Relaxed structures: IrO2

Biaxial strain was applied to IrO2 in the (110) plane. Positive strain is tensile. The atoms and the rest of the lattice relaxed, so that the only stress is the imposed one.

IrO2 (P42/mnm), -2% biaxial strain in the (110) plane, relaxed in r2SCAN (VASP):
{"group": "Cmmm", "cell": {"a": 6.246, "b": 6.448, "c": 3.115}, "sites": [["Ir", "2a", 0, 0, 0], ["Ir", "2c", 0, 0.5, 0.5], ["O", "4h", 0.1922, 0, 0.5], ["O", "4i", 0, 0.3067, 0]]}

IrO2 (P42/mnm), -2% biaxial strain in the (110) plane, relaxed in PBEsol (VASP):
{"group": "Cmmm", "cell": {"a": 6.215, "b": 6.416, "c": 3.102}, "sites": [["Ir", "2a", 0, 0, 0], ["Ir", "2c", 0, 0.5, 0.5], ["O", "4h", 0.1919, 0, 0.5], ["O", "4i", 0, 0.3068, 0]]}

IrO2 (P42/mnm), -1% biaxial strain in the (110) plane, relaxed in r2SCAN (VASP):
{"group": "Cmmm", "cell": {"a": 6.31, "b": 6.41, "c": 3.146}, "sites": [["Ir", "2a", 0, 0, 0], ["Ir", "2c", 0, 0.5, 0.5], ["O", "4h", 0.1917, 0, 0.5], ["O", "4i", 0, 0.3077, 0]]}

IrO2 (P42/mnm), -1% biaxial strain in the (110) plane, relaxed in PBEsol (VASP):
{"group": "Cmmm", "cell": {"a": 6.279, "b": 6.378, "c": 3.133}, "sites": [["Ir", "2a", 0, 0, 0], ["Ir", "2c", 0, 0.5, 0.5], ["O", "4h", 0.1915, 0, 0.5], ["O", "4i", 0, 0.3079, 0]]}

IrO2 (P42/mnm), +1% biaxial strain in the (110) plane, relaxed in r2SCAN (VASP):
{"group": "Cmmm", "cell": {"a": 6.34, "b": 6.437, "c": 3.21}, "sites": [["Ir", "2a", 0, 0, 0], ["Ir", "2c", 0, 0.5, 0.5], ["O", "4g", 0.1904, 0.5, 0], ["O", "4j", 0, 0.1908, 0.5]]}

IrO2 (P42/mnm), +1% biaxial strain in the (110) plane, relaxed in PBEsol (VASP):
{"group": "Cmmm", "cell": {"a": 6.309, "b": 6.406, "c": 3.197}, "sites": [["Ir", "2a", 0, 0, 0], ["Ir", "2c", 0, 0.5, 0.5], ["O", "4g", 0.1901, 0.5, 0], ["O", "4j", 0, 0.1906, 0.5]]}

IrO2 (P42/mnm), +2% biaxial strain in the (110) plane, relaxed in r2SCAN (VASP):
{"group": "Cmmm", "cell": {"a": 6.309, "b": 6.501, "c": 3.242}, "sites": [["Ir", "2a", 0, 0, 0], ["Ir", "2c", 0, 0.5, 0.5], ["O", "4g", 0.1897, 0.5, 0], ["O", "4j", 0, 0.1903, 0.5]]}

IrO2 (P42/mnm), +2% biaxial strain in the (110) plane, relaxed in PBEsol (VASP):
{"group": "Cmmm", "cell": {"a": 6.279, "b": 6.469, "c": 3.228}, "sites": [["Ir", "2a", 0, 0, 0], ["Ir", "2c", 0, 0.5, 0.5], ["O", "4g", 0.1893, 0.5, 0], ["O", "4j", 0, 0.1902, 0.5]]}

IrO2 (P42/mnm), +2% biaxial strain in the (110) plane, other dimensions held, relaxed in r2SCAN (VASP):
{"group": "Cmmm", "cell": {"a": 6.374, "b": 6.501, "c": 3.242}, "sites": [["Ir", "2a", 0, 0, 0], ["Ir", "2c", 0, 0.5, 0.5], ["O", "4g", 0.1901, 0.5, 0], ["O", "4j", 0, 0.1905, 0.5]]}

IrO2 (P42/mnm), +2% biaxial strain in the (110) plane, other dimensions held, relaxed in PBEsol (VASP):
{"group": "Cmmm", "cell": {"a": 6.342, "b": 6.469, "c": 3.228}, "sites": [["Ir", "2a", 0, 0, 0], ["Ir", "2c", 0, 0.5, 0.5], ["O", "4g", 0.1898, 0.5, 0], ["O", "4j", 0, 0.1903, 0.5]]}
